Relaxed structures: Bi2Te2Se

Biaxial strain was applied to a sheet of Bi2Te2Se in its plane. Positive strain is tensile. Only the atoms relaxed in the strained cells.

A sheet of Bi2Te2Se, +1% biaxial strain in its plane, relaxed in PBE (VASP):
5
Lattice="4.393 0 0 -2.1965 3.8044 0 0 0 20.3956" pbc="T T F"
Te 0 2.536 6.513
Bi 2.196 1.268 8.259
Te 0 0 10.342
Bi 0 2.536 12.432
Se 2.196 1.268 13.87

A sheet of Bi2Te2Se, +2% biaxial strain in its plane, relaxed in PBE (VASP):
5
Lattice="4.4365 0 0 -2.2182 3.8421 0 0 0 20.3956" pbc="T T F"
Te 0 2.561 6.551
Bi 2.218 1.281 8.277
Te 0 0 10.342
Bi 0 2.561 12.416
Se 2.218 1.281 13.83

A sheet of Bi2Te2Se, +3% biaxial strain in its plane, relaxed in PBE (VASP):
5
Lattice="4.48 0 0 -2.24 3.8798 0 0 0 20.3956" pbc="T T F"
Te 0 2.587 6.59
Bi 2.24 1.293 8.294
Te 0 0 10.342
Bi 0 2.587 12.4
Se 2.24 1.293 13.789
